Relaxed structures: CdF2

Films of CdF2 with (110) faces were cut to different thicknesses. Each has the bulk's composition, and bare surfaces. The in-plane lattice was held at the bulk's, and all atoms relaxed.

CdF2 (Fm-3m), relaxed in PBEsol:
{"group": "Fm-3m", "cell": {"a": 5.384}, "sites": [["Cd", "4a", 0, 0, 0], ["F", "8c", 0.25, 0.25, 0.25]]}

The (110) surface of CdF2 (Fm-3m), 3.8 Å film, relaxed in PBEsol:
6
Lattice="3.807 0 0 0 5.3839 0 0 0 14.9051" pbc="T T F"
F 0 1.44 6.423
F 0 3.944 6.423
Cd 1.903 2.692 6.795
Cd 0 0 8.11
F 1.903 1.252 8.482
F 1.903 4.132 8.482

The (110) surface of CdF2 (Fm-3m), 9.5 Å film, relaxed in PBEsol:
15
Lattice="3.807 0 0 0 5.3839 0 0 0 20.6205" pbc="T T F"
F 0 1.418 6.47
F 0 3.966 6.47
Cd 1.903 2.692 6.651
Cd 0 0 8.333
F 1.903 1.322 8.432
F 1.903 4.062 8.432
F 0 1.342 10.31
Cd 1.903 2.692 10.31
F 0 4.042 10.31
F 1.903 1.322 12.188
F 1.903 4.062 12.188
Cd 0 0 12.288
Cd 1.903 2.692 13.969
F 0 1.418 14.15
F 0 3.966 14.15

The (110) surface of CdF2 (Fm-3m), 15.2 Å film, relaxed in PBEsol:
24
Lattice="3.807 0 0 0 5.3839 0 0 0 26.3358" pbc="T T F"
F 0 1.418 6.47
F 0 3.966 6.47
Cd 1.903 2.692 6.665
Cd 0 0 8.317
F 1.903 1.323 8.443
F 1.903 4.06 8.443
F 0 1.345 10.297
F 0 4.039 10.297
Cd 1.903 2.692 10.351
Cd 0 0 12.192
F 1.903 1.344 12.226
F 1.903 4.04 12.226
F 0 1.348 14.11
Cd 1.903 2.692 14.143
F 0 4.036 14.11
Cd 0 0 15.985
F 1.903 1.347 16.039
F 1.903 4.037 16.039
F 0 1.369 17.893
F 0 4.015 17.893
Cd 1.903 2.692 18.019
Cd 0 0 19.671
F 1.903 1.274 19.865
F 1.903 4.11 19.865

The (110) surface of CdF2 (Fm-3m), 21.0 Å film, relaxed in PBEsol:
33
Lattice="3.807 0 0 0 5.3839 0 0 0 32.0511" pbc="T T F"
F 0 1.418 6.473
F 0 3.966 6.473
Cd 1.903 2.692 6.666
Cd 0 0 8.321
F 1.903 1.323 8.445
F 1.903 4.061 8.445
F 0 1.344 10.301
Cd 1.903 2.692 10.35
F 0 4.04 10.301
Cd 0 0 12.203
F 1.903 1.343 12.225
F 1.903 4.04 12.225
F 0 1.345 14.12
Cd 1.903 2.692 14.128
F 0 4.039 14.12
Cd 0 0 16.026
F 1.903 1.345 16.026
F 1.903 4.039 16.026
F 0 1.345 17.931
Cd 1.903 2.692 17.923
F 0 4.039 17.931
Cd 0 0 19.849
F 1.903 1.343 19.826
F 1.903 4.04 19.826
Cd 1.903 2.692 21.702
F 0 1.344 21.75
F 0 4.04 21.75
F 1.903 1.323 23.606
F 1.903 4.061 23.606
Cd 0 0 23.73
Cd 1.903 2.692 25.385
F 0 1.418 25.578
F 0 3.966 25.578
